Tetragonal PrCuMnBi2 from first principles

The starting structure is that of EuCu2Sb2 (P4/nmm), with Eu replaced by Pr, the Cu on one of its sites replaced by Mn, and Sb replaced by Bi.

Method
VASP relaxed the atoms and the lattice in PBE, with PBE PAW potentials (Mn_pv, Cu, Pr_3, Bi), a 520 eV cutoff, Gaussian smearing of 0.1 eV and 6×6×2 k-points along the computed cell's own vectors. The spins are collinear and spin–orbit coupling is left out, so no moment has an orbital part. An atom's moment is the part within a sphere round it, so the atoms' moments needn't add up to the cell's. In a test, such moments on V to Ni lay typically 0.2 to 0.4 μB from measured ordered moments. In a test, a search of spin orders like the one below ended with antiparallel spins for three in four known antiferromagnets, and with parallel ones for seven in eight ferromagnets.

Computing times, on virtual CPUs of a shared server
Method | k-points | Work | Runs | Total CPU time
PBE (VASP) | 6×6×2 | 1 cell of 10 atoms, relaxed | 6 | 2.2 h
A total includes any relaxation, mostly from another method's geometry, and further runs for band edges, spin states, other properties or references, whose cells and meshes can differ.

A machine-learned potential finds that the relaxed structure, once disturbed, distorts and gains about 10 meV per atom or more. The 4f electrons of Pr are frozen in the core, as in Pr³⁺, so no computed moment includes theirs. By Hund's rules the free ion has 3.2 μB, from spin and orbit together, and a crystal's field can lower that. The PBE formation energy is against the pure elements, each relaxed by the same method, and has no fitted corrections. In a test on known compounds, such values lay typically 0.05 eV per atom from measured enthalpies, and over 0.18 in one case of ten. It doesn't show whether the crystal is stable against other compounds.

Structure
The crystal is tetragonal (P4/nmm). Its 10-atom cell in extended XYZ format, in Å:
10
Lattice="4.6447 0 0 0 4.6447 0 0 0 11.443" pbc="T T T"
Mn 0 0 0
Mn 2.322 2.322 0
Cu 2.322 0 7.26
Cu 0 2.322 4.183
Pr 2.322 0 2.791
Pr 0 2.322 8.652
Bi 0 0 5.721
Bi 2.322 2.322 5.721
Bi 2.322 0 9.852
Bi 0 2.322 1.591

Spin moments in μB, without the 4f electrons of Pr, in the same order of atoms:
PBE: 3.56 3.56 0.00 0.00 −0.10 −0.10 0.01 0.01 −0.05 −0.05

Results
Property | Method and value
Net spin moment of the 10-atom cell, without the 4f electrons of Pr | PBE gives 6.96 μB
Formation energy | PBE gives −0.114 eV/atom
Volume | PBE gives 24.69 Å³ per atom

In PBE the state given has parallel spins, and no gap or one of under 0.1 eV. Its spins started with sizes of 4 μB on Mn. The crystal was first relaxed from a start with parallel spins, and two other patterns of signs were then tried at that geometry. The first state is the one given. The nearest other had antiparallel spins that cancel, and lay 3 meV per atom of Mn above it. So small a difference leaves the true order open. The relaxation kept the symmetry of the atoms and their starting spins. Any distortions of under 0.02 Å were then averaged out.